Relaxed structures: K2BaSnI6

A uniaxial stress strained K2BaSnI6 along [11-20]. Positive strain is tensile. The atoms and the rest of the lattice relaxed, so that the only stress is the imposed one.

K2BaSnI6 (R3), -1.6% uniaxial strain along [11-20], relaxed in HSE06:
10
Lattice="4.2853 -7.5768 -2.5171 -0.0067 -7.5976 5.083 -4.298 -7.5843 -2.5168" pbc="T T T"
I 1.579 -12.751 -2.879
I -1.055 -8.838 -2.242
K 0.004 -11.478 0.012
Sn -0.001 -6.847 0.022
Ba -0.021 -18.144 0.052
I -3.288 -12.755 0.067
I 2.49 -8.833 0.213
I -1.393 -8.844 2.087
K 4.265 -15.176 2.549
I 1.612 -12.75 2.904

K2BaSnI6 (R3), -1.6% uniaxial strain along [11-20], relaxed in PBEsol:
10
Lattice="4.2325 -7.3715 -2.4847 -0.0062 -7.3953 5.029 -4.245 -7.3787 -2.4848" pbc="T T T"
I 1.549 -12.397 -2.854
I -1.054 -8.615 -2.19
K 0.007 -11.199 0.017
Sn 0 -6.641 0.027
Ba -0.023 -17.623 0.062
I -3.254 -12.401 0.087
I 2.454 -8.606 0.194
I -1.352 -8.62 2.067
I 1.602 -12.398 2.875
K -0.019 -7.41 5.009

K2BaSnI6 (R3), -1.6% uniaxial strain along [11-20], relaxed in r2SCAN:
10
Lattice="4.2722 -7.5493 -2.5107 -0.0073 -7.5708 5.0711 -4.2865 -7.5578 -2.5105" pbc="T T T"
I 1.567 -12.71 -2.85
I -1.085 -8.818 -2.233
K 0.005 -11.418 0.012
Sn -0.002 -6.83 0.023
Ba -0.024 -18.08 0.054
I -3.257 -12.712 0.06
I 2.5 -8.811 0.184
I -1.372 -8.824 2.108
K 4.25 -15.094 2.541
I 1.586 -12.706 2.884

K2BaSnI6 (R3), -0.8% uniaxial strain along [11-20], relaxed in HSE06:
10
Lattice="4.3235 -7.5558 -2.5169 -0.0031 -7.5664 5.0591 -4.3296 -7.5594 -2.5168" pbc="T T T"
I 1.606 -12.706 -2.884
I -1.066 -8.808 -2.249
Ba -0.01 -18.077 0.026
K 0.002 -11.448 0.006
Sn -0.001 -6.82 0.011
I -3.302 -12.709 0.05
I 2.491 -8.805 0.205
I -1.405 -8.81 2.074
I 1.65 -12.706 2.88
K -0.009 -7.577 5.051

K2BaSnI6 (R3), -0.8% uniaxial strain along [11-20], relaxed in PBEsol:
10
Lattice="4.2702 -7.351 -2.4857 -0.0032 -7.3632 5.0017 -4.2762 -7.3546 -2.4855" pbc="T T T"
I 1.576 -12.353 -2.859
I -1.065 -8.584 -2.2
Ba -0.011 -17.555 0.032
K 0.003 -11.169 0.009
Sn 0 -6.614 0.014
I -3.268 -12.355 0.067
I 2.453 -8.58 0.184
I -1.364 -8.587 2.052
I 1.641 -12.354 2.848
K -0.01 -7.386 4.992

K2BaSnI6 (R3), -0.8% uniaxial strain along [11-20], relaxed in r2SCAN:
10
Lattice="4.3106 -7.5271 -2.5111 -0.0035 -7.5378 5.0472 -4.3177 -7.5313 -2.5112" pbc="T T T"
I 1.595 -12.662 -2.855
I -1.094 -8.786 -2.241
Ba -0.012 -18.009 0.027
I -3.273 -12.663 0.042
K 0.002 -11.387 0.006
Sn -0.001 -6.801 0.011
I 2.5 -8.781 0.176
I -1.384 -8.789 2.095
K 4.3 -15.048 2.526
I 1.625 -12.66 2.86

K2BaSnI6 (R3), +0.8% uniaxial strain along [11-20], relaxed in HSE06:
10
Lattice="4.3996 -7.5133 -2.519 0.0032 -7.5019 5.0105 -4.3932 -7.5095 -2.519" pbc="T T T"
I 1.655 -12.618 -2.895
I -1.085 -8.744 -2.267
Ba 0.011 -17.942 -0.028
I -3.333 -12.613 0.013
K -0.002 -11.386 -0.007
Sn 0.001 -6.765 -0.012
K 0.006 -0.029 0.008
I 2.494 -8.746 0.189
I -1.429 -8.742 2.045
I 1.725 -12.616 2.831

K2BaSnI6 (R3), +0.8% uniaxial strain along [11-20], relaxed in PBEsol:
10
Lattice="4.3453 -7.3088 -2.4889 0.003 -7.2964 4.9464 -4.3389 -7.3051 -2.4887" pbc="T T T"
I 1.626 -12.264 -2.871
I -1.087 -8.519 -2.222
Ba 0.011 -17.418 -0.032
I -3.296 -12.26 0.024
K -0.003 -11.105 -0.009
Sn 0 -6.557 -0.014
K 0.006 -0.042 0.009
I 2.452 -8.524 0.163
I -1.388 -8.517 2.021
I 1.719 -12.262 2.791

K2BaSnI6 (R3), +0.8% uniaxial strain along [11-20], relaxed in r2SCAN:
10
Lattice="4.3869 -7.4846 -2.513 0.0031 -7.473 4.9976 -4.3805 -7.4809 -2.5128" pbc="T T T"
I 1.647 -12.571 -2.866
K -4.374 -7.484 -2.504
I -1.113 -8.721 -2.259
Ba 0.011 -17.871 -0.029
I -3.304 -12.567 0.005
K -0.003 -11.326 -0.008
Sn 0.001 -6.745 -0.012
I 2.5 -8.725 0.159
I -1.407 -8.72 2.066
I 1.703 -12.569 2.81

K2BaSnI6 (R3), +1.6% uniaxial strain along [11-20], relaxed in HSE06:
10
Lattice="4.4373 -7.4917 -2.521 0.0062 -7.4686 4.9859 -4.4252 -7.4843 -2.5212" pbc="T T T"
I 1.676 -12.575 -2.902
K -4.413 -7.522 -2.506
I -1.094 -8.711 -2.277
Ba 0.021 -17.873 -0.056
I -3.35 -12.563 -0.007
K -0.003 -11.354 -0.016
Sn 0.003 -6.738 -0.023
I 2.496 -8.716 0.18
I -1.44 -8.708 2.029
I 1.761 -12.569 2.805

K2BaSnI6 (R3), +1.6% uniaxial strain along [11-20], relaxed in PBEsol:
10
Lattice="4.3833 -7.2881 -2.4913 0.0055 -7.2632 4.9187 -4.3699 -7.2806 -2.4899" pbc="T T T"
I 1.651 -12.221 -2.876
K -4.358 -7.332 -2.472
I -1.097 -8.487 -2.233
Ba 0.023 -17.35 -0.063
I -3.309 -12.213 0.003
K -0.006 -11.073 -0.019
Sn 0.001 -6.53 -0.027
I 2.453 -8.495 0.154
I -1.401 -8.483 2.004
I 1.756 -12.216 2.762

K2BaSnI6 (R3), +1.6% uniaxial strain along [11-20], relaxed in r2SCAN:
10
Lattice="4.425 -7.4635 -2.5151 0.006 -7.4398 4.9724 -4.412 -7.4557 -2.5145" pbc="T T T"
I 1.67 -12.527 -2.872
K -4.399 -7.469 -2.497
I -1.122 -8.688 -2.27
Ba 0.023 -17.801 -0.058
I -3.321 -12.517 -0.015
K -0.005 -11.296 -0.017
Sn 0.002 -6.717 -0.024
I 2.501 -8.696 0.151
I -1.418 -8.686 2.05
I 1.741 -12.523 2.783

K2BaSnI6 (R3), +1.6% uniaxial strain along [11-20], other dimensions held, relaxed in HSE06:
10
Lattice="4.4312 -7.5325 -2.5181 0 -7.5325 5.0362 -4.4312 -7.5325 -2.5181" pbc="T T T"
I 1.672 -12.649 -2.901
I -1.088 -8.768 -2.265
Ba 0.004 -18.004 -0.01
I -3.368 -12.661 0.031
K -0.007 -11.425 0.011
Sn -0.002 -6.79 -0.005
K 0.006 -0.036 0.012
I 2.497 -8.773 0.214
I -1.461 -8.761 2.047
I 1.745 -12.659 2.867

K2BaSnI6 (R3), +1.6% uniaxial strain along [11-20], other dimensions held, relaxed in PBEsol:
10
Lattice="4.3766 -7.33 -2.487 0 -7.33 4.9741 -4.3766 -7.33 -2.487" pbc="T T T"
I 1.646 -12.297 -2.876
I -1.089 -8.547 -2.22
Ba 0.005 -17.488 -0.012
I -3.328 -12.316 0.044
K -0.008 -11.143 0.011
Sn -0.003 -6.583 -0.007
K 0.006 -0.051 0.014
I 2.455 -8.551 0.192
I -1.424 -8.536 2.024
I 1.738 -12.311 2.83

K2BaSnI6 (R3), +1.6% uniaxial strain along [11-20], other dimensions held, relaxed in r2SCAN:
10
Lattice="4.4185 -7.5078 -2.5109 0 -7.5078 5.0217 -4.4185 -7.5078 -2.5109" pbc="T T T"
I 1.665 -12.607 -2.871
K -4.411 -7.521 -2.497
I -1.115 -8.749 -2.258
Ba 0.005 -17.942 -0.011
I -3.337 -12.623 0.024
K -0.008 -11.371 0.011
Sn -0.002 -6.772 -0.006
I 2.502 -8.756 0.186
I -1.441 -8.742 2.067
I 1.725 -12.62 2.844
